Sc2Au2CuZnAl2 (P-4m2)

The starting structure is a calculated one from the Open Quantum Materials Database.

The geometry is from r2SCAN (our DFT code, 500 eV cutoff) under symmetry constraints. Values from PBEsol (our DFT code) follow a separate relaxation.

Computing times, on virtual CPUs of a shared AMD EPYC server
Method | k-points | One run
r2SCAN (our DFT code) | 9×9×6 | 88 s on 1 CPU
r2SCAN (VASP) | 9×9×6 | not given
PBEsol (our DFT code) | 9×9×6 | 54 s on 1 CPU
r2SCAN+SOC (our DFT code) | 9×9×6 | 2.9 min on 4 CPUs
HSE06 (our DFT code) | 7×7×5 | 69 s on 4 CPUs
HSE12 (our DFT code) | 7×7×5 | 81 s on 4 CPUs
One run is the wall time to compute the 8-atom cell from scratch, at fixed geometry with those k-points, plus any analysis of its bands, orbitals and charges, which differs between methods.

The resistivity is only the part that phonons cause in a perfect, ordered crystal, by the Boltzmann equation with harmonic phonons and no thermal expansion. In tests, half of 74 compounds measured 1.1 to 2 times r2SCAN's value, or 1.2 to 2.1 times PBEsol's, in part from their defects. A quarter measured more, carbides often several times as much, and a few about a third less than was computed. Spin-orbit coupling is left out, and can matter with Au: in tests with Ta, W, Re, Ir and Pt, leaving it out put the resistivity 4 to 36% low. The mean over directions is the inverse of the mean conductivity, and is near a polycrystal's value.

The crystal is tetragonal (P-4m2). Its primitive cell in fractional coordinates:
a, b, c = 4.513, 4.513, 6.468 Å; α, β, γ = 90°, 90°, 90°
Al 0 0.5 0.7577
Al 0.5 0 0.2423
Sc 0 0.5 0.2476
Sc 0.5 0 0.7524
Cu 0 0 0
Zn 0.5 0.5 0.5
Au 0.5 0.5 0
Au 0 0 0.5

At 0 K, PBEsol finds no imaginary vibration in a supercell of 144 atoms, though the machine-learned potential PET-MAD-S 1.6 finds a vibration that is very soft or unstable.

Formation energy (eV/atom): r2SCAN gives −0.599, PBEsol gives −0.590
Volume per atom (Å³): r2SCAN gives 16.46, PBEsol gives 16.19
Resistivity from phonons at 300 K (mean over directions), in μΩ cm: PBEsol gives 20.5
Bulk modulus (GPa): PBEsol gives 120

It has no band gap in r2SCAN. It has none in HSE06 or HSE12 either. GAM in the program VASP disagrees on the formation energy, giving −0.361 eV/atom.